Relaxed structures: MgGa

In MgGa, one Ga atom in 16 was replaced by Cd or Sn. All runs used one cell of 32 atoms, in which the atoms and the lattice relaxed.

MgGa (P-1), relaxed in r2SCAN:
{"group": "P-1", "cell": {"a": 5.481, "b": 7.911, "c": 7.946, "alpha": 83.01, "beta": 69.86, "gamma": 69.8}, "sites": [["Ga", "2i", 0.0684, 0.6604, 0.4429], ["Ga", "2i", 0.272, 0.0575, 0.6603], ["Ga", "2i", 0.3283, 0.16, 0.9435], ["Ga", "2i", 0.4896, 0.4428, 0.8402], ["Mg", "2i", 0.0359, 0.4542, 0.1909], ["Mg", "2i", 0.1814, 0.0455, 0.3094], ["Mg", "2i", 0.2269, 0.8093, 0.9533], ["Mg", "2i", 0.4898, 0.6907, 0.5476]]}

MgGa (P-1), relaxed in PBEsol:
{"group": "P-1", "cell": {"a": 5.497, "b": 7.897, "c": 7.933, "alpha": 82.91, "beta": 69.79, "gamma": 69.69}, "sites": [["Ga", "2i", 0.0677, 0.6615, 0.4436], ["Ga", "2i", 0.2719, 0.0567, 0.6611], ["Ga", "2i", 0.3273, 0.1612, 0.9439], ["Ga", "2i", 0.4899, 0.4432, 0.8391], ["Mg", "2i", 0.0349, 0.4559, 0.1911], ["Mg", "2i", 0.1823, 0.0438, 0.309], ["Mg", "2i", 0.2263, 0.809, 0.9549], ["Mg", "2i", 0.4906, 0.6909, 0.5458]]}

MgGa (P-1), relaxed in HSE06:
{"group": "P-1", "cell": {"a": 5.528, "b": 7.963, "c": 8.0, "alpha": 83.01, "beta": 69.79, "gamma": 69.79}, "sites": [["Ga", "2i", 0.0674, 0.6602, 0.4427], ["Ga", "2i", 0.2736, 0.0575, 0.6596], ["Ga", "2i", 0.33, 0.1593, 0.9431], ["Ga", "2i", 0.4909, 0.4424, 0.8405], ["Mg", "2i", 0.033, 0.4545, 0.1914], ["Mg", "2i", 0.1793, 0.0452, 0.3089], ["Mg", "2i", 0.2247, 0.8087, 0.9538], ["Mg", "2i", 0.4873, 0.691, 0.5472]]}

MgGa (P-1), relaxed in HSE12s:
{"group": "P-1", "cell": {"a": 5.542, "b": 7.967, "c": 8.011, "alpha": 82.96, "beta": 69.78, "gamma": 69.74}, "sites": [["Ga", "2i", 0.0672, 0.66, 0.4427], ["Ga", "2i", 0.274, 0.0577, 0.6595], ["Ga", "2i", 0.3303, 0.1593, 0.9431], ["Ga", "2i", 0.4913, 0.4423, 0.8407], ["Mg", "2i", 0.0325, 0.4547, 0.1912], ["Mg", "2i", 0.1789, 0.045, 0.309], ["Mg", "2i", 0.2242, 0.8089, 0.9537], ["Mg", "2i", 0.4869, 0.6909, 0.5474]]}

Cd substituting for Ga in MgGa (P-1), 1 in 16, relaxed in r2SCAN:
32
Lattice="-5.3263 5.2683 2.7526 5.2636 5.2082 2.7471 0.0059 0.0266 -11.0496" pbc="T T T"
Ga 1.005 2.154 -9.684
Ga 2.062 4.138 -8.327
Mg -0.818 3.843 -8.177
Mg 0.783 1.399 -6.999
Mg -3.96 4.572 -6.813
Mg 3.821 6.001 -6.818
Mg 1.389 4.491 -5.616
Ga -1.126 3.151 -5.482
Mg -1.365 5.972 -5.549
Ga 1.141 7.34 -5.481
Ga 1.154 2.089 -4.176
Ga -1.22 8.444 -4.212
Ga -3.21 4.107 -4.149
Ga 3.18 6.365 -4.11
Ga 2.091 4.094 -2.795
Ga -2.122 6.422 -2.804
Mg -0.793 3.883 -2.683
Mg 0.747 6.637 -2.696
Mg 0.713 1.371 -1.497
Mg -0.819 9.114 -1.518
Mg -3.897 4.526 -1.319
Mg 3.888 5.964 -1.303
Mg 1.355 4.461 -0.129
Mg -1.408 6.02 -0.135
Ga -1.209 3.169 0.012
Ga 1.134 7.315 -0.002
Ga -1.117 8.448 1.264
Ga -3.253 4.097 1.385
Ga 3.146 6.315 1.377
Cd -2.14 6.433 2.764
Mg 0.786 6.656 2.851
Mg -0.846 9.059 4.023

Cd substituting for Ga in MgGa (P-1), 1 in 16, relaxed in PBEsol:
32
Lattice="-5.3061 5.2563 2.7591 5.2524 5.2068 2.7504 0.0091 0.0243 -11.0647" pbc="T T T"
Ga 1.026 2.133 -9.692
Ga 2.059 4.125 -8.335
Mg -0.814 3.835 -8.193
Mg 0.789 1.396 -7.002
Mg -3.924 4.544 -6.824
Mg 3.817 6.002 -6.829
Mg 1.391 4.478 -5.627
Mg -1.376 5.981 -5.565
Ga -1.128 3.16 -5.492
Ga 1.141 7.323 -5.494
Ga 1.154 2.081 -4.181
Ga -1.198 8.435 -4.214
Ga -3.202 4.096 -4.148
Ga 3.181 6.364 -4.119
Ga 2.08 4.094 -2.802
Ga -2.1 6.414 -2.802
Mg -0.792 3.87 -2.683
Mg 0.761 6.634 -2.695
Mg 0.725 1.371 -1.498
Mg -0.815 9.096 -1.516
Mg -3.879 4.509 -1.32
Mg 3.87 5.978 -1.303
Mg 1.367 4.447 -0.122
Mg -1.404 6.016 -0.124
Ga -1.195 3.168 0.015
Ga 1.141 7.298 0.003
Ga -1.119 8.444 1.269
Ga -3.244 4.084 1.384
Ga 3.152 6.314 1.386
Cd -2.122 6.422 2.761
Mg 0.787 6.643 2.85
Mg -0.843 9.045 4.028

Cd substituting for Ga in MgGa (P-1), 1 in 16, relaxed in HSE06:
32
Lattice="-5.3581 5.3023 2.7809 5.3026 5.2477 2.7786 0.0024 0.0137 -11.1449" pbc="T T T"
Ga 1.014 2.155 -9.765
Ga 2.084 4.151 -8.396
Mg -0.829 3.861 -8.239
Mg 0.789 1.396 -7.063
Mg -3.976 4.584 -6.86
Mg 3.854 6.034 -6.856
Mg 1.395 4.511 -5.675
Mg -1.382 6.01 -5.607
Ga -1.133 3.164 -5.524
Ga 1.142 7.38 -5.513
Ga 1.16 2.103 -4.213
Ga -3.225 4.127 -4.177
Ga -1.212 8.487 -4.246
Ga 3.197 6.404 -4.131
Ga 2.109 4.117 -2.818
Ga -2.134 6.459 -2.825
Mg -0.801 3.905 -2.69
Mg 0.761 6.672 -2.691
Mg 0.718 1.372 -1.516
Mg -0.823 9.175 -1.536
Mg -3.922 4.551 -1.318
Mg 3.915 6.009 -1.292
Mg 1.363 4.486 -0.132
Mg -1.414 6.065 -0.136
Ga -1.217 3.187 0.023
Ga 1.146 7.364 0.015
Ga -1.115 8.505 1.277
Ga -3.276 4.121 1.404
Ga 3.167 6.359 1.406
Cd -2.155 6.483 2.782
Mg 0.795 6.694 2.896
Mg -0.85 9.127 4.05

Sn substituting for Ga in MgGa (P-1), 1 in 16, relaxed in r2SCAN:
32
Lattice="-5.3278 5.2981 2.7347 5.3234 5.2965 2.7295 0.0058 0.0163 -10.9587" pbc="T T T"
Ga 1 2.159 -9.598
Ga 2.107 4.152 -8.277
Mg -0.771 3.868 -8.112
Mg 0.765 1.373 -6.918
Mg 3.882 6.057 -6.789
Mg -4.004 4.533 -6.737
Mg 1.415 4.525 -5.575
Mg -1.328 5.994 -5.458
Ga -1.13 3.177 -5.439
Ga 1.169 7.39 -5.435
Ga -1.195 8.492 -4.177
Ga 1.174 2.127 -4.124
Ga -3.207 4.141 -4.095
Ga 3.213 6.444 -4.083
Ga 2.142 4.164 -2.765
Ga -2.121 6.465 -2.775
Mg -0.75 3.933 -2.666
Mg 0.768 6.692 -2.669
Mg 0.688 1.36 -1.487
Mg -0.776 9.214 -1.518
Mg -3.879 4.576 -1.291
Mg 3.946 6.083 -1.29
Mg -1.357 6.101 -0.155
Mg 1.383 4.56 -0.101
Ga -1.183 3.217 0.01
Ga 1.156 7.426 0.013
Ga -1.046 8.602 1.259
Ga -3.243 4.087 1.387
Ga 3.204 6.451 1.366
Sn -2.104 6.5 2.733
Mg 0.867 6.7 2.837
Mg -0.763 9.212 4.016

Sn substituting for Ga in MgGa (P-1), 1 in 16, relaxed in PBEsol:
32
Lattice="-5.3047 5.2739 2.7407 5.3225 5.2937 2.7373 0.004 0.0172 -10.9883" pbc="T T T"
Ga 0.994 2.138 -9.617
Ga 2.103 4.132 -8.298
Mg -0.776 3.854 -8.135
Mg 0.775 1.376 -6.933
Mg -3.966 4.505 -6.757
Mg 3.872 6.058 -6.808
Mg 1.422 4.507 -5.594
Ga -1.127 3.178 -5.458
Mg -1.335 5.992 -5.478
Ga 1.172 7.365 -5.451
Ga -1.167 8.478 -4.188
Ga 1.173 2.116 -4.138
Ga -3.196 4.118 -4.103
Ga 3.223 6.441 -4.097
Ga 2.138 4.149 -2.775
Ga -2.093 6.452 -2.78
Mg -0.747 3.917 -2.672
Mg 0.789 6.679 -2.673
Mg 0.699 1.361 -1.496
Mg -0.76 9.187 -1.525
Mg -3.845 4.546 -1.296
Mg 3.935 6.093 -1.294
Mg 1.404 4.529 -0.099
Mg -1.349 6.094 -0.149
Ga -1.172 3.216 0.01
Ga 1.173 7.396 0.013
Ga -1.02 8.594 1.258
Ga -3.234 4.066 1.391
Ga 3.219 6.447 1.374
Sn -2.082 6.497 2.737
Mg 0.882 6.689 2.842
Mg -0.75 9.185 4.022

Sn substituting for Ga in MgGa (P-1), 1 in 16, relaxed in HSE06:
32
Lattice="-5.3584 5.3292 2.757 5.3625 5.3389 2.7465 0.0113 0.0164 -11.0376" pbc="T T T"
Ga 1.022 2.173 -9.668
Ga 2.14 4.181 -8.342
Mg -0.77 3.9 -8.161
Mg 0.776 1.38 -6.978
Mg -4.012 4.553 -6.774
Mg 3.92 6.108 -6.827
Mg 1.427 4.554 -5.631
Ga -1.135 3.196 -5.475
Mg -1.34 6.044 -5.517
Ga 1.177 7.447 -5.473
Ga 1.181 2.148 -4.163
Ga -1.181 8.544 -4.21
Ga -3.215 4.168 -4.114
Ga 3.235 6.491 -4.112
Ga 2.162 4.194 -2.791
Ga -2.13 6.506 -2.798
Mg -0.753 3.961 -2.672
Mg 0.785 6.736 -2.677
Mg 0.701 1.368 -1.512
Mg -0.775 9.277 -1.536
Mg -3.9 4.601 -1.289
Mg 3.972 6.138 -1.29
Mg -1.356 6.146 -0.159
Mg 1.404 4.583 -0.11
Ga -1.18 3.234 0.018
Ga 1.173 7.481 0.018
Ga -1.048 8.658 1.268
Ga -3.254 4.114 1.403
Ga 3.23 6.501 1.385
Sn -2.12 6.545 2.742
Mg 0.872 6.741 2.864
Mg -0.761 9.281 4.033

Sn substituting for Ga in MgGa (P-1), 1 in 16, relaxed in HSE12s:
32
Lattice="-5.3521 5.3314 2.7614 5.364 5.344 2.7605 0.0014 0.0114 -11.0648" pbc="T T T"
Ga 1.02 2.171 -9.693
Ga 2.133 4.179 -8.359
Mg -0.777 3.894 -8.178
Mg 0.77 1.38 -6.997
Mg -4.011 4.551 -6.785
Mg 3.917 6.107 -6.834
Mg 1.422 4.557 -5.643
Ga -1.14 3.196 -5.486
Mg -1.347 6.047 -5.538
Ga 1.173 7.451 -5.476
Ga 1.179 2.147 -4.175
Ga -1.18 8.546 -4.221
Ga -3.215 4.168 -4.119
Ga 3.231 6.496 -4.112
Ga 2.161 4.193 -2.799
Ga -2.13 6.506 -2.811
Mg -0.753 3.96 -2.674
Mg 0.783 6.737 -2.672
Mg 0.7 1.368 -1.517
Mg -0.771 9.282 -1.542
Mg -3.899 4.6 -1.286
Mg 3.972 6.14 -1.284
Mg -1.358 6.148 -0.166
Mg 1.404 4.588 -0.11
Ga -1.179 3.234 0.022
Ga 1.173 7.485 0.028
Ga -1.046 8.66 1.27
Ga -3.251 4.116 1.409
Ga 3.229 6.507 1.398
Sn -2.114 6.544 2.742
Mg 0.874 6.745 2.885
Mg -0.757 9.285 4.038
